Relaxed structures from a DFT study of GaAs (F-43m) with S on 6.25% of the As sites (1.4×10²¹ cm⁻³); periodic array of neutral dopants, at the undoped r2SCAN lattice

They can include metastable forms, forms that only their symmetry keeps from distorting, and reference structures, such as a clean host or a free molecule. Many lattices were held, and may come from another functional.

A doped cell (Ga16As15S), relaxed in r2SCAN on the undoped crystal's lattice:
{"group": "I-43m", "cell": {"a": 11.336}, "sites": [["As", "6b", 0, 0, 0.5], ["As", "24g", 0.0012, 0.2494, 0.2494], ["Ga", "8c", 0.126, 0.126, 0.874], ["Ga", "24g", 0.1245, 0.3747, 0.6253], ["S", "2a", 0, 0, 0]]}
